Relaxed structures: Co7Ni

Biaxial strain was applied to Co7Ni in the (001) plane. Positive strain is tensile. Indices refer to the conventional cell of the ordered crystal (Pmm2). On the hexagonal axes of the simpler crystal in which Co and Ni aren't told apart, (001) is of the type {10-10}. The atoms and the rest of the lattice relaxed, so that the only stress is the imposed one.

Co7Ni (Pmm2), spin-polarized, relaxed in PBEsol (VASP):
{"group": "Pmm2", "cell": {"a": 3.957, "b": 4.907, "c": 4.252}, "sites": [["Co", "1b", 0, 0.5, 0.6697], ["Co", "1c", 0.5, 0, 0.3327], ["Co", "1d", 0.5, 0.5, 0.3329], ["Co", "2g", 0, 0.2499, 0.1659], ["Co", "2h", 0.5, 0.2504, 0.8334], ["Ni", "1a", 0, 0, 0.6662]]}

Co7Ni (Pmm2), -1.5% biaxial strain in the (001) plane, spin-polarized, relaxed in r2SCAN (VASP):
{"group": "Pmm2", "cell": {"a": 3.941, "b": 4.874, "c": 4.345}, "sites": [["Co", "1b", 0, 0.5, 0.6646], ["Co", "1c", 0.5, 0, 0.3376], ["Co", "1d", 0.5, 0.5, 0.3364], ["Co", "2g", 0, 0.249, 0.1619], ["Co", "2h", 0.5, 0.2504, 0.8377], ["Ni", "1a", 0, 0, 0.6624]]}

Co7Ni (Pmm2), -1.5% biaxial strain in the (001) plane, spin-polarized, relaxed in PBEsol (VASP):
{"group": "Pmm2", "cell": {"a": 3.898, "b": 4.834, "c": 4.305}, "sites": [["Co", "1b", 0, 0.5, 0.6671], ["Co", "1c", 0.5, 0, 0.3351], ["Co", "1d", 0.5, 0.5, 0.3359], ["Co", "2g", 0, 0.2501, 0.1632], ["Co", "2h", 0.5, 0.2502, 0.8359], ["Ni", "1a", 0, 0, 0.6635]]}

Co7Ni (Pmm2), -0.75% biaxial strain in the (001) plane, spin-polarized, relaxed in r2SCAN (VASP):
{"group": "Pmm2", "cell": {"a": 3.971, "b": 4.911, "c": 4.315}, "sites": [["Co", "1b", 0, 0.5, 0.6666], ["Co", "1c", 0.5, 0, 0.3358], ["Co", "1d", 0.5, 0.5, 0.3347], ["Co", "2g", 0, 0.2492, 0.1636], ["Co", "2h", 0.5, 0.2503, 0.836], ["Ni", "1a", 0, 0, 0.6639]]}

Co7Ni (Pmm2), -0.75% biaxial strain in the (001) plane, spin-polarized, relaxed in PBEsol (VASP):
{"group": "Pmm2", "cell": {"a": 3.928, "b": 4.87, "c": 4.278}, "sites": [["Co", "1b", 0, 0.5, 0.6684], ["Co", "1c", 0.5, 0, 0.334], ["Co", "1d", 0.5, 0.5, 0.3344], ["Co", "2g", 0, 0.25, 0.1645], ["Co", "2h", 0.5, 0.2503, 0.8347], ["Ni", "1a", 0, 0, 0.6649]]}

Co7Ni (Pmm2), +0.75% biaxial strain in the (001) plane, spin-polarized, relaxed in r2SCAN (VASP):
{"group": "Pmm2", "cell": {"a": 4.031, "b": 4.986, "c": 4.253}, "sites": [["Co", "1b", 0, 0.5, 0.6717], ["Co", "1c", 0.5, 0, 0.3312], ["Co", "1d", 0.5, 0.5, 0.3297], ["Co", "2g", 0, 0.2494, 0.1682], ["Co", "2h", 0.5, 0.2502, 0.8315], ["Ni", "1a", 0, 0, 0.668]]}

Co7Ni (Pmm2), +0.75% biaxial strain in the (001) plane, spin-polarized, relaxed in PBEsol (VASP):
{"group": "Pmm2", "cell": {"a": 3.987, "b": 4.944, "c": 4.227}, "sites": [["Co", "1b", 0, 0.5, 0.671], ["Co", "1c", 0.5, 0, 0.3314], ["Co", "1d", 0.5, 0.5, 0.3314], ["Co", "2g", 0, 0.2499, 0.1673], ["Co", "2h", 0.5, 0.2504, 0.8321], ["Ni", "1a", 0, 0, 0.6675]]}

Co7Ni (Pmm2), +1.5% biaxial strain in the (001) plane, spin-polarized, relaxed in r2SCAN (VASP):
{"group": "Pmm2", "cell": {"a": 4.061, "b": 5.023, "c": 4.221}, "sites": [["Co", "1b", 0, 0.5, 0.6751], ["Co", "1c", 0.5, 0, 0.3281], ["Co", "1d", 0.5, 0.5, 0.3258], ["Co", "2g", 0, 0.2494, 0.1717], ["Co", "2h", 0.5, 0.2504, 0.8283], ["Ni", "1a", 0, 0, 0.671]]}

Co7Ni (Pmm2), +1.5% biaxial strain in the (001) plane, spin-polarized, relaxed in PBEsol (VASP):
{"group": "Pmm2", "cell": {"a": 4.017, "b": 4.981, "c": 4.203}, "sites": [["Co", "1b", 0, 0.5, 0.6724], ["Co", "1c", 0.5, 0, 0.3301], ["Co", "1d", 0.5, 0.5, 0.3298], ["Co", "2g", 0, 0.2499, 0.1687], ["Co", "2h", 0.5, 0.2504, 0.8307], ["Ni", "1a", 0, 0, 0.6688]]}

Co7Ni (Pmm2), +1.5% biaxial strain in the (001) plane, other dimensions held, spin-polarized, relaxed in r2SCAN (VASP):
{"group": "Pmm2", "cell": {"a": 4.061, "b": 5.023, "c": 4.284}, "sites": [["Co", "1b", 0, 0.5, 0.672], ["Co", "1c", 0.5, 0, 0.331], ["Co", "1d", 0.5, 0.5, 0.3293], ["Co", "2g", 0, 0.2494, 0.1684], ["Co", "2h", 0.5, 0.2504, 0.8314], ["Ni", "1a", 0, 0, 0.6681]]}

Co7Ni (Pmm2), +1.5% biaxial strain in the (001) plane, other dimensions held, spin-polarized, relaxed in PBEsol (VASP):
{"group": "Pmm2", "cell": {"a": 4.017, "b": 4.981, "c": 4.252}, "sites": [["Co", "1b", 0, 0.5, 0.6713], ["Co", "1c", 0.5, 0, 0.3312], ["Co", "1d", 0.5, 0.5, 0.3312], ["Co", "2g", 0, 0.2499, 0.1673], ["Co", "2h", 0.5, 0.2505, 0.832], ["Ni", "1a", 0, 0, 0.6676]]}
